Computed properties of BaCaP6 (Cm)

This crystal was derived from BaSrP6 (Cm; itself made from SrP3 by substitution) by replacing Sr by Ca.

r2SCAN: meta-GGA DFT (VASP), gave the structure
PBE: plane-wave DFT (ABINIT), relaxed for itself
PET-OMat-S: machine-learned potential, relaxed for itself
PBE+D3(BJ): plane-wave DFT (VASP), relaxed for itself

Computing times, on virtual CPUs of a shared server
Method | k-points | One run
r2SCAN (VASP) | 6×6×7 | not given
r2SCAN (GPAW) | 6×6×7 | 8.5 min on 8 CPUs
PBE (ABINIT) | 6×6×7 | not given
PBE+D3(BJ) (VASP) | 6×6×7 | not given
revTPSS (VASP) | 6×6×7 | not given
PET-OMat-S | n/a | under 1 s on 1 CPU
One run is the wall time to compute the 8-atom cell from scratch, at fixed geometry with those k-points, plus any analysis of its bands, orbitals and charges, which differs between methods.

The formation energy's elemental references include orthorhombic P.

The crystal is monoclinic (Cm). Its primitive cell in fractional coordinates:
a, b, c = 5.917, 5.917, 5.794 Å; α, β, γ = 107.99°, 107.99°, 76.65°
P 0.0162 0.0162 0.318
P 0.9871 0.9871 0.6872
P 0.6026 0.1144 0.6681
P 0.8901 0.3914 0.319
P 0.3914 0.8901 0.319
P 0.1144 0.6026 0.6681
Ca 0.3368 0.3368 0.1624
Ba 0.6615 0.6615 0.8582

Band gap (eV): r2SCAN gives 0.07, PBE gives 0.00, PBE+D3(BJ) gives 0.00
Formation energy (eV/atom): r2SCAN gives −0.736, PBE gives −0.627, PET-OMat-S gives −0.615, PBE+D3(BJ) gives −0.676
Volume per atom (Å³): r2SCAN gives 22.68, PBE gives 22.91, PET-OMat-S gives 23.04, PBE+D3(BJ) gives 21.36
Bulk modulus (GPa): PET-OMat-S gives 35

The r2SCAN gap is so narrow that the bands may be crossed or inverted.

At 0 K, PET-OMat-S finds no imaginary vibration in a supercell of 64 atoms.